Relaxed structures: NbS

In NbS, every Nb atom was replaced by Cr, Fe, Ni or Ta. Each began in the structure of NbS, and the atoms and the lattice relaxed within its symmetry.

NbS (P63/mmc), relaxed in BLYP (SIESTA):
{"group": "P6_3/mmc", "cell": {"a": 3.38, "c": 6.73}, "sites": [["Nb", "2a", 0, 0, 0], ["S", "2c", "1/3", "2/3", 0.25]]}

CrS (P63/mmc), spin-polarized, not the ground state, relaxed in BLYP (SIESTA) (doubtful):
{"group": "P6_3/mmc", "cell": {"a": 3.61, "c": 6.003}, "sites": [["Cr", "2a", 0, 0, 0], ["S", "2c", "1/3", "2/3", 0.25]]}

FeS (P63/mmc), unstable to distortion according to a learned potential, relaxed in BLYP (SIESTA):
{"group": "P6_3/mmc", "cell": {"a": 3.415, "c": 5.227}, "sites": [["Fe", "2a", 0, 0, 0], ["S", "2c", "1/3", "2/3", 0.25]]}

NiS (P63/mmc), relaxed in BLYP (SIESTA):
{"group": "P6_3/mmc", "cell": {"a": 3.522, "c": 5.359}, "sites": [["Ni", "2a", 0, 0, 0], ["S", "2c", "1/3", "2/3", 0.25]]}

TaS (P63/mmc), relaxed in PBEsol (our DFT code):
{"group": "P6_3/mmc", "cell": {"a": 3.22, "c": 6.66}, "sites": [["S", "2c", "1/3", "2/3", 0.25], ["Ta", "2a", 0, 0, 0]]}

TaS (P63/mmc), relaxed in LDA (VASP):
{"group": "P6_3/mmc", "cell": {"a": 3.21, "c": 6.631}, "sites": [["S", "2c", "1/3", "2/3", 0.25], ["Ta", "2a", 0, 0, 0]]}

TaS (P63/mmc), relaxed in HSE06 (our DFT code):
{"group": "P6_3/mmc", "cell": {"a": 3.233, "c": 6.675}, "sites": [["S", "2c", "1/3", "2/3", 0.25], ["Ta", "2a", 0, 0, 0]]}

TaS (P63/mmc), relaxed in BLYP (SIESTA):
{"group": "P6_3/mmc", "cell": {"a": 3.328, "c": 6.794}, "sites": [["S", "2c", "1/3", "2/3", 0.25], ["Ta", "2a", 0, 0, 0]]}

CrS (P63/mmc), held on the lattice of NbS, spin-polarized, relaxed in LDA (VASP):
{"group": "P6_3/mmc", "cell": {"a": 3.24, "c": 6.566}, "sites": [["Cr", "2a", 0, 0, 0], ["S", "2c", "1/3", "2/3", 0.25]]}

CrS (P63/mmc), held on the lattice of NbS, spin-polarized, relaxed in HSE06 (our DFT code) (doubtful):
{"group": "P6_3/mmc", "cell": {"a": 3.267, "c": 6.597}, "sites": [["Cr", "2a", 0, 0, 0], ["S", "2c", "1/3", "2/3", 0.25]]}

CrS (P63/mmc), held on the lattice of NbS, spin-polarized, relaxed in HSEsol (our DFT code) (doubtful):
{"group": "P6_3/mmc", "cell": {"a": 3.244, "c": 6.56}, "sites": [["Cr", "2a", 0, 0, 0], ["S", "2c", "1/3", "2/3", 0.25]]}

CrS (P63/mmc), held on the lattice of NbS, spin-polarized, relaxed in BLYP (SIESTA):
{"group": "P6_3/mmc", "cell": {"a": 3.38, "c": 6.73}, "sites": [["Cr", "2a", 0, 0, 0], ["S", "2c", "1/3", "2/3", 0.25]]}
